Tetragonal CrPd4Zn from first principles

This crystal was built from MoPd4Zn (P4/mmm) by replacing Mo by Cr.

How was it computed?
Our DFT code relaxed the cell in PBEsol, with our DFT code's soft PAW datasets, plane waves to 420 eV, Gaussian smearing of 0.1 eV. That geometry also served for the hybrid HSE06 (our DFT code) and LDA+SOC (VASP).

Computing times, on virtual CPUs of a shared AMD EPYC server
Method | k-points | One run
PBEsol (our DFT code) | 13×13×3 | 47 s on 1 CPU
LDA+SOC (VASP) | 13×13×3 | not given
r2SCAN (GPAW) | 13×13×3 | not given
mTASK (VASP) | 13×13×3 | not given
HSE06 (our DFT code) | 11×11×3 | 80 s on 8 CPUs
HSE12s (our DFT code) | 11×11×3 | 44 s on 8 CPUs
One run is the wall time to compute the 6-atom cell from scratch, at fixed geometry with those k-points, plus any analysis of its bands, orbitals and charges, which differs between methods.

PBEsol: This metal's shear constants change too much with the k-mesh or smearing to give. HSE06 tends to make a metal's bands too wide and its moments too large, so a GGA is often nearer to measurement. Bulk CrPd4Zn was computed with parallel spins. At its relaxed geometry under PBEsol, the lower of two antiparallel starts ends about 305 meV per magnetic atom lower, so the moment, gap and stability given are not the ground state's.

Where are the atoms?
The crystal is tetragonal (P4/mmm). Its primitive cell in JSON:
{"lattice_angstrom": [[2.8207, 0.0, 0.0], [0.0, 2.8207, 0.0], [0.0, 0.0, 10.592]], "species": ["Zn", "Cr", "Pd", "Pd", "Pd", "Pd"], "fractional": [[0.5, 0.5, 0.5], [0.0, 0.0, 0.0], [0.0, 0.0, 0.3448], [0.0, 0.0, 0.6552], [0.5, 0.5, 0.1589], [0.5, 0.5, 0.8411]]}

What does the calculation predict?
Property | Method and value
Formation energy (eV/atom) | PBEsol gives −0.181
Spin moment per atom (μB) | PBEsol gives 0.50, HSE06 gives 0.64, LDA+SOC gives 0.05
Volume per atom (Å³) | PBEsol gives 14.05
Bulk modulus (GPa) | PBEsol gives 137

It has no band gap in PBEsol, and the states at the Fermi level are mainly Cr d and Pd d. It has none in HSE06 or HSE12s either. In Quantum ESPRESSO, PBEsol converged to another spin state. LDA in the program GPAW has no result, as it didn't converge within the allowed steps. The machine-learned potential SevenNet-0 has no result, as it relaxes the crystal to another structure.